Crystal record: LuYO3 (C2/m)

LuYO3 was derived from LaYO3 (C2/m; itself made from La2O3 by substitution) by replacing La by Lu.

r2SCAN: meta-GGA DFT (VASP), gave the structure
PBEsol: plane-wave DFT (VASP), relaxed for itself
MACE-MPA-0+D3(BJ): machine-learned potential, relaxed for itself
TPSS: meta-GGA DFT (VASP), at the r2SCAN geometry

Computing times, on virtual CPUs of a shared server
Method | k-points | One run
r2SCAN (VASP) | 6×4×6 | 2.2 min on 6 CPUs
PBEsol (VASP) | 6×4×6 | 3.2 min on 2 CPUs
TPSS (VASP) | 6×4×6 | 12 min on 2 CPUs
MACE-MPA-0+D3(BJ) | n/a | under 1 s on 1 CPU
One run is the wall time to compute the 10-atom cell from scratch, at fixed geometry with those k-points, plus any analysis of its bands, orbitals and charges, which differs between methods.

In r2SCAN, the conduction edge lies off the points of symmetry and was only roughly located, which at times puts the electron mass 10% or more off.

The crystal is monoclinic, C2/m (No. 12), with a = 13.189 Å, b = 3.619 Å, c = 6.268 Å, β = 118.4°. Its sites are O 4i (0.6764, 0, 0.006), 2a (0, 0, 0), 4i (0.1773, 0, 0.514), 2d (0, 1/2, 1/2); Y 4i (0.6229, 0, 0.291); Lu 4i (0.1263, 0, 0.792). Y has 7 O at 2.19 to 2.53 Å; Lu has 7 O at 2.14 to 2.56 Å.

Property | Method and value
Band gap (eV) | r2SCAN gives 4.74, PBEsol gives 4.11, TPSS gives 4.08
Formation energy (eV/atom) | r2SCAN gives −3.847, PBEsol gives −3.609, MACE-MPA-0+D3(BJ) gives −3.805
Volume per atom (Å³) | r2SCAN gives 13.16, PBEsol gives 12.91, MACE-MPA-0+D3(BJ) gives 13.03
Bulk modulus (GPa) | MACE-MPA-0+D3(BJ) gives 159
Harmonic-mean electron mass (m_e) | r2SCAN gives 0.817
Harmonic-mean hole mass (m_e) | r2SCAN gives 0.96, PBEsol gives 0.89

In r2SCAN the gap is indirect; the valence edge is mainly O p; the conduction edge is mainly Y d and Lu d.

At 0 K, MACE-MPA-0+D3(BJ) finds no imaginary vibration in a supercell of 80 atoms.